Monoclinic InGaSe3 from first principles

The starting structure is that of Ga2O3 (C2/m), with half of the Ga replaced by In and O replaced by Se in one ordered arrangement.

LDA: plane-wave DFT (VASP), gave the structure
HSE06@PBE: hybrid DFT (GPAW), at the LDA geometry
PET-MAD-S 1.6: machine-learned potential, relaxed for itself
LAK: meta-GGA DFT (VASP), at the LDA geometry

Computing times, on virtual CPUs of a shared server
Method | k-points | One run
LDA (VASP) | 7×4×7 | not given
LAK (VASP) | 7×4×7 | not given
HSE06@PBE (GPAW) | 4×2×4 | 8.8 min on 2 CPUs
PET-MAD-S 1.6 | n/a | under 1 s on 1 CPU
One run is the wall time to compute the 10-atom cell from scratch, at fixed geometry with those k-points, plus any analysis of its bands, orbitals and charges, which differs between methods.

A machine-learned potential finds that this structure, once disturbed, distorts and gains at least 32 meV per atom. The HSE06@PBE k-mesh misses a band edge, which was reached by a step of 0.12 eV along the LDA bands. In LDA, the valence edge lies off the points of symmetry and was only roughly located, which at times puts the hole mass 10% or more off.

The crystal is monoclinic (Cm). Its primitive cell in extended XYZ format, in Å:
10
Lattice="0 3.9036 0 -1.7334 0 7.4063 8.1336 -1.9518 0.1228" pbc="T T T"
Ga 2.066 1.952 2.5
Ga 6.378 1.952 1.635
Se -0.303 1.952 1.405
Se 6.924 0 5.133
Se 1.785 0 4.207
Se 4.627 1.952 3.316
Se 3.452 1.952 6.922
Se 2.822 0 1.033
In 4.291 0 5.323
In -0.042 0 6.171

Property | Method and value
Band gap (eV) | LDA gives 0.34, HSE06@PBE gives 0.92, LAK gives 1.09
Formation energy (eV/atom) | LDA gives −0.444, PET-MAD-S 1.6 gives −0.603
Volume per atom (Å³) | LDA gives 23.60, PET-MAD-S 1.6 gives 25.56
Bulk modulus (GPa) | PET-MAD-S 1.6 gives 33
Harmonic-mean electron mass (m_e) | LDA gives 0.179
Harmonic-mean hole mass (m_e) | LDA gives 0.65

In LDA the gap is indirect; the valence edge is mainly Se p.

At 0 K, PET-MAD-S 1.6 finds no imaginary vibration in a supercell of 80 atoms.